Relaxed structures: TiReSe3Te

In TiReSe3Te at 6 GPa, every Ti atom was replaced by Zr or W. Each began in the structure of TiReSe3Te, and the atoms and the lattice relaxed at 6 GPa within its symmetry.

TiReSe3Te (P3m1), at 6 GPa, relaxed in r2SCAN+rVV10 (VASP):
{"group": "P3m1", "cell": {"a": 3.421, "c": 12.195}, "sites": [["Re", "1b", "1/3", "2/3", 0.7442], ["Se", "1a", 0, 0, 0.6181], ["Se", "1a", 0, 0, 0.8708], ["Se", "1b", "1/3", "2/3", 0.3905], ["Te", "1b", "1/3", "2/3", 0.1109], ["Ti", "1a", 0, 0, 0.2654]]}

TiReSe3Te (P3m1), at 6 GPa, relaxed in vdW-DF (SIESTA):
{"group": "P3m1", "cell": {"a": 3.513, "c": 12.574}, "sites": [["Re", "1b", "1/3", "2/3", 0.7442], ["Se", "1a", 0, 0, 0.6178], ["Se", "1a", 0, 0, 0.8709], ["Se", "1b", "1/3", "2/3", 0.389], ["Te", "1b", "1/3", "2/3", 0.1126], ["Ti", "1a", 0, 0, 0.2655]]}

ZrReSe3Te (P3m1), at 6 GPa, relaxed in r2SCAN+D3(BJ) (VASP):
{"group": "P3m1", "cell": {"a": 3.486, "c": 12.321}, "sites": [["Re", "1b", "1/3", "2/3", 0.7446], ["Se", "1a", 0, 0, 0.6223], ["Se", "1a", 0, 0, 0.8676], ["Se", "1b", "1/3", "2/3", 0.3998], ["Te", "1b", "1/3", "2/3", 0.1007], ["Zr", "1a", 0, 0, 0.265]]}

ZrReSe3Te (P3m1), at 6 GPa, relaxed in rev-vdW-DF2 (VASP):
{"group": "P3m1", "cell": {"a": 3.447, "c": 12.419}, "sites": [["Re", "1b", "1/3", "2/3", 0.7444], ["Se", "1a", 0, 0, 0.6196], ["Se", "1a", 0, 0, 0.8699], ["Se", "1b", "1/3", "2/3", 0.4034], ["Te", "1b", "1/3", "2/3", 0.0967], ["Zr", "1a", 0, 0, 0.266]]}

ZrReSe3Te (P3m1), at 6 GPa, relaxed in r2SCAN+rVV10 (VASP):
{"group": "P3m1", "cell": {"a": 3.495, "c": 12.354}, "sites": [["Re", "1b", "1/3", "2/3", 0.7445], ["Se", "1a", 0, 0, 0.6225], ["Se", "1a", 0, 0, 0.8672], ["Se", "1b", "1/3", "2/3", 0.3996], ["Te", "1b", "1/3", "2/3", 0.1011], ["Zr", "1a", 0, 0, 0.265]]}

ZrReSe3Te (P3m1), at 6 GPa, relaxed in vdW-DF (SIESTA):
{"group": "P3m1", "cell": {"a": 3.586, "c": 12.716}, "sites": [["Re", "1b", "1/3", "2/3", 0.7444], ["Se", "1a", 0, 0, 0.6216], ["Se", "1a", 0, 0, 0.8677], ["Se", "1b", "1/3", "2/3", 0.3971], ["Te", "1b", "1/3", "2/3", 0.1041], ["Zr", "1a", 0, 0, 0.265]]}

WReSe3Te (P3m1), at 6 GPa, relaxed in r2SCAN+rVV10 (VASP):
{"group": "P3m1", "cell": {"a": 3.341, "c": 12.396}, "sites": [["Re", "1b", "1/3", "2/3", 0.7454], ["Se", "1a", 0, 0, 0.6181], ["Se", "1a", 0, 0, 0.8726], ["Se", "1b", "1/3", "2/3", 0.3922], ["Te", "1b", "1/3", "2/3", 0.1103], ["W", "1a", 0, 0, 0.2614]]}

WReSe3Te (P3m1), at 6 GPa, relaxed in vdW-DF (SIESTA):
{"group": "P3m1", "cell": {"a": 3.445, "c": 12.754}, "sites": [["Re", "1b", "1/3", "2/3", 0.7454], ["Se", "1a", 0, 0, 0.6188], ["Se", "1a", 0, 0, 0.8719], ["Se", "1b", "1/3", "2/3", 0.3915], ["Te", "1b", "1/3", "2/3", 0.1114], ["W", "1a", 0, 0, 0.261]]}
